Tetragonal SrPdSi3 from first principles

The starting structure is a calculated one from the Materials Cloud three-dimensional crystals database, as copied in the data set Massive Atomic Diversity.

Our DFT code relaxed the cell in r2SCAN, with our DFT code's soft PAW datasets, plane waves to 500 eV, Gaussian smearing of 0.1 eV. A copy was also relaxed with PBEsol (our DFT code) and the machine-learned potential PET-OMAD-S.

Computing times, on virtual CPUs of a shared AMD EPYC server
Method | k-points | One run
r2SCAN (our DFT code) | 10×10×10 | 58 s on 1 CPU
r2SCAN (VASP) | 10×10×10 | not given
PBEsol (our DFT code) | 10×10×10 | 32 s on 1 CPU
r2SCAN+SOC (our DFT code) | 10×10×10 | 2.3 min on 1 CPU
HSE06 (our DFT code) | 10×10×10 | 86 s on 8 CPUs
HSEsol (our DFT code) | 10×10×10 | 67 s on 8 CPUs
PET-OMAD-S | n/a | under 1 s on 1 CPU
One run is the wall time to compute the 5-atom cell from scratch, at fixed geometry with those k-points, plus any analysis of its bands, orbitals and charges, which differs between methods.

The density of states is a broadened average over interpolated bands, and can be 20% or more from the value at the Fermi level itself.

The crystal is tetragonal (I4mm). Its primitive cell in extended XYZ format, in Å:
5
Lattice="0 -4.312 0 -4.312 0 0 -2.156 -2.156 -5.0018" pbc="T T T"
Si -4.312 -4.312 -3.933
Si -2.156 -4.312 -2.572
Si -4.312 -2.156 -2.572
Sr -4.312 -4.312 -0.013
Pd -2.156 -2.156 -1.425

At 0 K, PBEsol finds no imaginary vibration at the zone centre.

Property | r2SCAN | PBEsol | PET-OMAD-S
Formation energy (eV/atom) | −0.534 | −0.610 | −0.611
Volume per atom (Å³) | 18.60 | 18.19 | 18.18
Bulk modulus (GPa) | n/a | 97 | 90
Density of states at E_F (states/eV per atom) | 0.32 | 0.32 | n/a
Shear modulus (GPa) | n/a | 47 | 43
Debye temperature from elasticity (K) | n/a | 384 | 368
Highest phonon at Γ (cm⁻¹) | n/a | 349 | 363

It has no band gap in r2SCAN. It has none in HSE06 or HSEsol either.

The measured lattice constant a is 4.296 Å (Zeiringer, 2015), while r2SCAN gives 4.312 Å. The measured lattice constant c is 10.029 Å (Zeiringer, 2015), while r2SCAN gives 10.004 Å. The measured volume per atom is 18.51 Å³ (Zeiringer, 2015), while r2SCAN gives 18.60 Å³.